Relaxed structures: SnGe6

One point defect at a time was put into SnGe6: Ge vacancy (site 4 of 6); Sn vacancy; Ge-on-Sn antisite. The perfect cell has 28 atoms. Its lattice was held, and the atoms relaxed.

A neutral Sn vacancy in SnGe6 (P-1), 28-atom cell, relaxed in PBEsol (our DFT code):
27
Lattice="-0.0017 -8.2069 -0.0013 8.9394 -2.0499 -0.0065 5.1696 2.0543 9.3085" pbc="T T T"
Ge 2.255 -7.845 0.42
Ge 2.261 -4.45 0.453
Sn 1.128 -2.04 0.847
Ge 5.515 -2.049 1.788
Ge 5.626 -6.147 1.866
Ge 4.141 -8.143 2.106
Ge 4.152 -4.156 2.144
Ge 8.893 -8.216 2.912
Ge 8.894 -4.095 3.218
Ge 7.465 -2.039 3.431
Ge 7.532 -6.172 3.464
Ge 3.24 0.012 4.415
Ge 3.277 -4.115 4.523
Ge 10.746 -8.202 4.717
Ge 10.816 -4.103 4.827
Ge 6.572 -6.149 5.768
Ge 6.624 -2.052 5.79
Ge 5.176 -0.003 6.006
Ge 5.202 -4.097 6.225
Ge 9.895 -4.155 7.122
Ge 9.851 0.053 7.109
Ge 8.409 -6.138 7.442
Ge 8.51 -2.067 7.504
Sn 13.041 -2.056 8.415
Ge 11.702 0.185 8.826
Ge 11.707 -4.288 8.871
Sn 13.827 -6.154 9.091

A neutral Sn vacancy in SnGe6 (P-1), 28-atom cell, relaxed in LDA (CP2K):
27
Lattice="0.0049 -8.0891 -0.0018 8.7996 -2.0276 -0.0066 5.0862 2.0212 9.1712" pbc="T T T"
Ge 2.223 -7.787 0.406
Ge 2.223 -4.349 0.439
Sn 1.07 -2.016 0.834
Ge 5.54 -6.063 1.833
Ge 5.428 -2.025 1.758
Ge 4.08 -8.026 2.072
Ge 4.089 -4.103 2.111
Ge 8.751 -8.101 2.888
Ge 8.753 -4.043 3.177
Ge 7.408 -6.084 3.412
Ge 7.346 -2.018 3.382
Ge 3.193 0.007 4.347
Ge 3.23 -4.056 4.455
Ge 10.589 -8.094 4.65
Ge 10.646 -4.053 4.76
Ge 6.474 -6.069 5.683
Ge 6.523 -2.022 5.705
Ge 5.093 -0.007 5.919
Ge 5.132 -4.042 6.126
Ge 9.749 -4.109 7.025
Ge 9.705 0.048 7.011
Ge 8.284 -6.059 7.326
Ge 8.384 -2.044 7.389
Sn 12.833 -2.033 8.284
Ge 11.544 -4.218 8.743
Ge 11.536 0.164 8.7
Sn 13.61 -6.071 8.949

A neutral Ge-on-Sn antisite in SnGe6 (P-1), 28-atom cell, relaxed in PBEsol (our DFT code):
28
Lattice="-0.0017 -8.2069 -0.0013 8.9394 -2.0499 -0.0065 5.1696 2.0543 9.3085" pbc="T T T"
Ge 2.484 -8.12 0.472
Ge 2.487 -4.189 0.482
Ge 1.061 -6.155 0.906
Sn 1.042 -2.049 0.907
Ge 5.672 -6.155 1.91
Ge 5.631 -2.049 1.887
Ge 4.267 -8.185 2.18
Ge 4.271 -4.121 2.192
Ge 8.994 -8.21 3.178
Ge 8.932 -4.097 3.297
Ge 7.583 -6.171 3.496
Ge 7.559 -2.031 3.484
Ge 3.259 0.004 4.445
Ge 3.26 -4.106 4.462
Ge 10.823 -8.206 4.856
Ge 10.841 -4.098 4.864
Ge 6.563 -6.165 5.753
Ge 6.579 -2.039 5.761
Ge 5.195 -4.098 6.009
Ge 5.173 -0.001 6.003
Ge 9.824 -4.115 7.122
Ge 9.79 0.016 7.133
Ge 8.409 -6.133 7.414
Ge 8.438 -2.067 7.429
Sn 13.053 -2.049 8.396
Sn 13.176 -6.152 8.467
Ge 11.565 0.031 8.845
Ge 11.569 -4.127 8.86

A neutral Ge-on-Sn antisite in SnGe6 (P-1), 28-atom cell, relaxed in LDA (CP2K):
28
Lattice="0.0049 -8.0891 -0.0018 8.7996 -2.0276 -0.0066 5.0862 2.0212 9.1712" pbc="T T T"
Ge 2.444 -8.008 0.468
Ge 2.444 -4.127 0.476
Ge 1.045 -6.069 0.89
Sn 1.022 -2.023 0.889
Ge 5.585 -6.069 1.875
Ge 5.543 -2.023 1.854
Ge 4.205 -8.072 2.147
Ge 4.205 -4.065 2.158
Ge 8.855 -8.097 3.129
Ge 8.794 -4.045 3.241
Ge 7.464 -6.088 3.444
Ge 7.439 -2.01 3.434
Ge 3.214 -4.048 4.397
Ge 3.21 0.003 4.381
Ge 10.658 -8.097 4.781
Ge 10.672 -4.049 4.791
Ge 6.467 -6.08 5.67
Ge 6.477 -2.014 5.677
Ge 5.116 -4.045 5.927
Ge 5.091 -0.005 5.921
Ge 9.674 -4.061 7.017
Ge 9.639 0.008 7.028
Ge 8.286 -6.054 7.309
Ge 8.308 -2.044 7.322
Sn 12.968 -6.072 8.342
Sn 12.853 -2.027 8.277
Ge 11.401 -4.074 8.724
Ge 11.392 0.018 8.712
